Relaxed structures: Sr2TiNbO6

In Sr2TiNbO6, every Sr atom was replaced by Ca, Ba or Pb. Each began in the structure of Sr2TiNbO6, and the atoms and the lattice relaxed within its symmetry.

Ca2TiNbO6 (P4/mmm), unstable to distortion according to a learned potential, relaxed in PBEsol:
{"group": "P4/mmm", "cell": {"a": 3.917, "c": 7.84}, "sites": [["Ca", "2g", 0, 0, 0.224], ["Nb", "1d", 0.5, 0.5, 0.5], ["O", "2e", 0, 0.5, 0.5], ["O", "2f", 0, 0.5, 0], ["O", "2h", 0.5, 0.5, 0.2469], ["Ti", "1c", 0.5, 0.5, 0]]}

Ba2TiNbO6 (P4/mmm), held on the lattice of Sr2TiNbO6, relaxed in PBEsol:
{"group": "P4/mmm", "cell": {"a": 3.959, "c": 7.919}, "sites": [["Ba", "2g", 0, 0, 0.2394], ["Nb", "1d", 0.5, 0.5, 0.5], ["O", "2e", 0, 0.5, 0.5], ["O", "2f", 0, 0.5, 0], ["O", "2h", 0.5, 0.5, 0.2483], ["Ti", "1c", 0.5, 0.5, 0]]}
